Relaxed structures: Ca2HfZrP4

In Ca2HfZrP4, every P atom was replaced by As or Sb. Each began in the structure of Ca2HfZrP4, and the atoms and the lattice relaxed within its symmetry.

Ca2HfZrP4 (P2/m), relaxed in HISS (our DFT code):
{"group": "P2/m", "cell": {"a": 6.651, "b": 3.845, "c": 6.958, "beta": 108.6}, "sites": [["Ca", "1a", 0, 0, 0], ["Ca", "1e", 0.5, 0.5, 0], ["Hf", "1f", 0, 0.5, 0.5], ["P", "2m", 0.2392, 0, 0.7218], ["P", "2n", 0.2577, 0.5, 0.2776], ["Zr", "1g", 0.5, 0, 0.5]]}

Ca2HfZrP4 (P2/m), relaxed in vdW-DF2 (SIESTA):
{"group": "P2/m", "cell": {"a": 6.792, "b": 3.921, "c": 7.067, "beta": 108.67}, "sites": [["Ca", "1a", 0, 0, 0], ["Ca", "1e", 0.5, 0.5, 0], ["Hf", "1f", 0, 0.5, 0.5], ["P", "2m", 0.2385, 0, 0.7226], ["P", "2n", 0.2562, 0.5, 0.276], ["Zr", "1g", 0.5, 0, 0.5]]}

Ca2HfZrAs4 (P2/m), relaxed in PBEsol (our DFT code):
{"group": "P2/m", "cell": {"a": 6.757, "b": 3.895, "c": 7.082, "beta": 108.47}, "sites": [["As", "2m", 0.2404, 0, 0.7263], ["As", "2n", 0.2558, 0.5, 0.2726], ["Ca", "1a", 0, 0, 0], ["Ca", "1e", 0.5, 0.5, 0], ["Hf", "1f", 0, 0.5, 0.5], ["Zr", "1g", 0.5, 0, 0.5]]}

Ca2HfZrAs4 (P2/m), relaxed in MS-PBEl (VASP):
{"group": "P2/m", "cell": {"a": 6.858, "b": 3.955, "c": 7.223, "beta": 108.41}, "sites": [["As", "2m", 0.2382, 0, 0.7218], ["As", "2n", 0.2564, 0.5, 0.2768], ["Ca", "1a", 0, 0, 0], ["Ca", "1e", 0.5, 0.5, 0], ["Hf", "1f", 0, 0.5, 0.5], ["Zr", "1g", 0.5, 0, 0.5]]}

Ca2HfZrAs4 (P2/m), relaxed in HSE06 (our DFT code):
{"group": "P2/m", "cell": {"a": 6.829, "b": 3.95, "c": 7.165, "beta": 108.57}, "sites": [["As", "2m", 0.2402, 0, 0.7243], ["As", "2n", 0.2569, 0.5, 0.275], ["Ca", "1a", 0, 0, 0], ["Ca", "1e", 0.5, 0.5, 0], ["Hf", "1f", 0, 0.5, 0.5], ["Zr", "1g", 0.5, 0, 0.5]]}

Ca2HfZrAs4 (P2/m), relaxed in HISS (our DFT code):
{"group": "P2/m", "cell": {"a": 6.836, "b": 3.953, "c": 7.159, "beta": 108.59}, "sites": [["As", "2m", 0.2398, 0, 0.7235], ["As", "2n", 0.2571, 0.5, 0.2758], ["Ca", "1a", 0, 0, 0], ["Ca", "1e", 0.5, 0.5, 0], ["Hf", "1f", 0, 0.5, 0.5], ["Zr", "1g", 0.5, 0, 0.5]]}

Ca2HfZrAs4 (P2/m), relaxed in vdW-DF2 (SIESTA):
{"group": "P2/m", "cell": {"a": 7.017, "b": 4.051, "c": 7.294, "beta": 108.68}, "sites": [["As", "2m", 0.2392, 0, 0.7249], ["As", "2n", 0.2554, 0.5, 0.2737], ["Ca", "1a", 0, 0, 0], ["Ca", "1e", 0.5, 0.5, 0], ["Hf", "1f", 0, 0.5, 0.5], ["Zr", "1g", 0.5, 0, 0.5]]}

Ca2HfZrSb4 (P2/m), relaxed in HISS (our DFT code):
{"group": "P2/m", "cell": {"a": 7.293, "b": 4.216, "c": 7.706, "beta": 108.41}, "sites": [["Ca", "1a", 0, 0, 0], ["Ca", "1e", 0.5, 0.5, 0], ["Hf", "1f", 0, 0.5, 0.5], ["Sb", "2m", 0.24, 0, 0.724], ["Sb", "2n", 0.2569, 0.5, 0.2752], ["Zr", "1g", 0.5, 0, 0.5]]}

Ca2HfZrSb4 (P2/m), relaxed in vdW-DF2 (SIESTA):
{"group": "P2/m", "cell": {"a": 7.521, "b": 4.336, "c": 7.859, "beta": 108.54}, "sites": [["Ca", "1a", 0, 0, 0], ["Ca", "1e", 0.5, 0.5, 0], ["Hf", "1f", 0, 0.5, 0.5], ["Sb", "2m", 0.2398, 0, 0.7264], ["Sb", "2n", 0.2549, 0.5, 0.2721], ["Zr", "1g", 0.5, 0, 0.5]]}

Ca2HfZrAs4 (P2/m), held on the lattice of Ca2HfZrP4, relaxed in r2SCAN (our DFT code):
{"group": "P2/m", "cell": {"a": 6.663, "b": 3.845, "c": 6.959, "beta": 108.6}, "sites": [["As", "2m", 0.2413, 0, 0.7293], ["As", "2n", 0.2547, 0.5, 0.2696], ["Ca", "1a", 0, 0, 0], ["Ca", "1e", 0.5, 0.5, 0], ["Hf", "1f", 0, 0.5, 0.5], ["Zr", "1g", 0.5, 0, 0.5]]}

Ca2HfZrAs4 (P2/m), held on the lattice of Ca2HfZrP4, relaxed in PBEsol (our DFT code):
{"group": "P2/m", "cell": {"a": 6.57, "b": 3.788, "c": 6.883, "beta": 108.49}, "sites": [["As", "2m", 0.2423, 0, 0.7316], ["As", "2n", 0.2542, 0.5, 0.2675], ["Ca", "1a", 0, 0, 0], ["Ca", "1e", 0.5, 0.5, 0], ["Hf", "1f", 0, 0.5, 0.5], ["Zr", "1g", 0.5, 0, 0.5]]}

Ca2HfZrAs4 (P2/m), held on the lattice of Ca2HfZrP4, relaxed in MS-PBEl (VASP):
{"group": "P2/m", "cell": {"a": 6.683, "b": 3.857, "c": 7.025, "beta": 108.51}, "sites": [["As", "2m", 0.24, 0, 0.7265], ["As", "2n", 0.255, 0.5, 0.2721], ["Ca", "1a", 0, 0, 0], ["Ca", "1e", 0.5, 0.5, 0], ["Hf", "1f", 0, 0.5, 0.5], ["Zr", "1g", 0.5, 0, 0.5]]}

Ca2HfZrAs4 (P2/m), held on the lattice of Ca2HfZrP4, relaxed in HSE06 (our DFT code):
{"group": "P2/m", "cell": {"a": 6.641, "b": 3.841, "c": 6.961, "beta": 108.58}, "sites": [["As", "2m", 0.242, 0, 0.7294], ["As", "2n", 0.2554, 0.5, 0.27], ["Ca", "1a", 0, 0, 0], ["Ca", "1e", 0.5, 0.5, 0], ["Hf", "1f", 0, 0.5, 0.5], ["Zr", "1g", 0.5, 0, 0.5]]}

Ca2HfZrAs4 (P2/m), held on the lattice of Ca2HfZrP4, relaxed in HISS (our DFT code):
{"group": "P2/m", "cell": {"a": 6.651, "b": 3.844, "c": 6.958, "beta": 108.6}, "sites": [["As", "2m", 0.2416, 0, 0.7286], ["As", "2n", 0.2555, 0.5, 0.2707], ["Ca", "1a", 0, 0, 0], ["Ca", "1e", 0.5, 0.5, 0], ["Hf", "1f", 0, 0.5, 0.5], ["Zr", "1g", 0.5, 0, 0.5]]}

Ca2HfZrAs4 (P2/m), held on the lattice of Ca2HfZrP4, relaxed in vdW-DF2 (SIESTA):
{"group": "P2/m", "cell": {"a": 6.793, "b": 3.921, "c": 7.068, "beta": 108.67}, "sites": [["As", "2m", 0.2411, 0, 0.7301], ["As", "2n", 0.2539, 0.5, 0.2687], ["Ca", "1a", 0, 0, 0], ["Ca", "1e", 0.5, 0.5, 0], ["Hf", "1f", 0, 0.5, 0.5], ["Zr", "1g", 0.5, 0, 0.5]]}
